Relaxed structures: ScInZnSe3

Films of ScInZnSe3 were cut with (001), (010) or (100) faces. Each has the bulk's composition, and bare surfaces. Indices refer to the conventional cell of the ordered crystal (P21/m). The in-plane lattice was held at the bulk's, and all atoms relaxed.

ScInZnSe3 (P21/m), relaxed in PBEsol (VASP):
{"group": "P2_1/m", "cell": {"a": 7.83, "b": 3.879, "c": 10.342, "beta": 110.76}, "sites": [["In", "2e", 0.2789, 0.75, 0.7899], ["Sc", "2e", 0.3133, 0.25, 0.3597], ["Se", "2e", 0.0657, 0.75, 0.342], ["Se", "2e", 0.2438, 0.25, 0.0692], ["Se", "2e", 0.4417, 0.25, 0.6324], ["Zn", "2e", 0.0754, 0.75, 0.1113]]}

The (001) surface of ScInZnSe3 (P21/m), 9.7 Å film, relaxed in r2SCAN (VASP):
12
Lattice="7.9971 0 0 0 3.9327 0 0 0 20.0968" pbc="T T F"
Se 1.188 0.983 6.189
Se 4.791 0.983 6.644
Sc 2.902 2.95 6.74
In 7.371 2.95 7.658
Zn 4.061 0.983 8.945
Se 2.599 2.95 9.43
Se 5.917 0.983 10.667
Zn 4.455 2.95 11.152
In 1.145 0.983 12.438
Sc 5.614 0.983 13.357
Se 3.725 2.95 13.453
Se 7.328 2.95 13.908

The (001) surface of ScInZnSe3 (P21/m), 9.7 Å film, relaxed in PBEsol (VASP):
12
Lattice="7.8297 0 0 0 3.8793 0 0 0 20.0968" pbc="T T F"
Se 1.104 0.97 6.269
Se 4.698 0.97 6.681
Sc 2.803 2.91 6.81
In 7.139 2.91 7.755
Zn 3.946 0.97 8.971
Se 2.474 2.91 9.479
Se 5.864 0.97 10.617
Zn 4.392 2.91 11.126
In 1.198 0.97 12.342
Sc 5.535 0.97 13.286
Se 3.639 2.91 13.416
Se 7.233 2.91 13.828

The (010) surface of ScInZnSe3 (P21/m), 7.7 Å film, relaxed in r2SCAN (VASP):
24
Lattice="10.6169 -0.047 0 -2.8781 7.4615 0 0 0 18.8102" pbc="T T F"
Se 0.938 1.173 6.108
Se 4.724 6.818 6.124
Se 5.485 3.032 6.402
Zn 6.98 6.961 6.611
Sc 3.284 1.983 7.077
In -0.344 3.737 7.163
In 7.63 1.788 7.674
Sc 4.874 5.045 8.101
Se 2.392 3.984 8.386
Zn 1.194 0.343 8.51
Se 7.669 5.607 8.576
Se 3.571 0.299 8.963
Se 4.168 7.115 9.848
Se 0.07 1.808 10.234
Zn 6.544 7.072 10.3
Se 5.347 3.431 10.424
Sc 2.864 2.369 10.709
In 0.109 5.626 11.136
In 8.083 3.677 11.647
Sc 4.455 5.431 11.734
Zn 0.758 0.454 12.199
Se 2.253 4.382 12.408
Se 3.015 0.596 12.687
Se 6.801 6.242 12.702

The (010) surface of ScInZnSe3 (P21/m), 7.7 Å film, relaxed in PBEsol (VASP):
24
Lattice="10.3414 -0.003 0 -2.7731 7.3222 0 0 0 18.8102" pbc="T T F"
Se 0.885 1.236 6.11
Se 4.507 6.848 6.238
Se 5.359 3.137 6.374
Zn 6.765 6.963 6.68
Sc 3.211 2.031 7.074
In -0.399 3.686 7.374
In 7.327 1.884 7.887
Sc 4.746 5.046 8.137
Zn 1.192 0.368 8.478
Se 2.307 3.956 8.463
Se 7.506 5.54 8.587
Se 3.574 0.299 8.882
Se 3.994 7.02 9.928
Se 0.062 1.78 10.223
Se 5.261 3.363 10.347
Zn 6.376 6.952 10.333
Sc 2.823 2.273 10.674
In 0.241 5.435 10.924
In 7.967 3.633 11.437
Sc 4.357 5.288 11.736
Zn 0.803 0.356 12.131
Se 2.209 4.182 12.436
Se 3.062 0.471 12.572
Se 6.684 6.084 12.7

The (100) surface of ScInZnSe3 (P21/m), 14.6 Å film, relaxed in r2SCAN (VASP):
24
Lattice="3.9327 0 0 0 10.6169 0 0 0 26.6625" pbc="T T F"
Se 2.95 2.771 6.452
Zn 2.95 0.584 7.374
In 2.95 7.362 7.536
Se 0.983 10.031 8.052
Sc 0.983 2.993 8.25
Se 0.983 5.512 9.032
Se 2.95 2.408 10.085
Sc 2.95 4.952 10.951
In 0.983 0.231 11.145
Se 2.95 7.75 11.53
Se 0.983 4.455 12.695
Zn 0.983 6.86 12.759
Zn 2.95 8.684 13.903
Se 2.95 0.472 13.967
Se 0.983 7.794 15.132
In 2.95 4.696 15.517
Sc 0.983 10.592 15.711
Se 0.983 2.519 16.578
Se 2.95 10.032 17.631
Sc 2.95 1.934 18.413
Se 2.95 5.513 18.611
In 0.983 8.183 19.127
Zn 0.983 4.343 19.289
Se 0.983 2.156 20.211

The (100) surface of ScInZnSe3 (P21/m), 14.6 Å film, relaxed in PBEsol (VASP):
24
Lattice="3.8793 0 0 0 10.3414 0 0 0 26.6625" pbc="T T F"
Se 2.91 2.72 6.515
Zn 2.91 0.611 7.601
In 2.91 7.246 7.567
Se 0.97 9.696 8.21
Sc 0.97 2.95 8.31
Se 0.97 5.43 9.099
Se 2.91 2.305 10.123
Sc 2.91 4.835 10.971
In 0.97 0.175 11.249
Se 2.91 7.601 11.523
Se 0.97 4.273 12.712
Zn 0.97 6.674 12.754
Zn 2.91 8.467 13.909
Se 2.91 0.526 13.951
Se 0.97 7.54 15.14
In 2.91 4.624 15.413
Sc 0.97 10.306 15.691
Se 0.97 2.495 16.54
Se 2.91 9.71 17.563
Sc 2.91 1.849 18.352
Se 2.91 5.444 18.452
Zn 0.97 4.188 19.062
In 0.97 7.895 19.095
Se 0.97 2.079 20.147
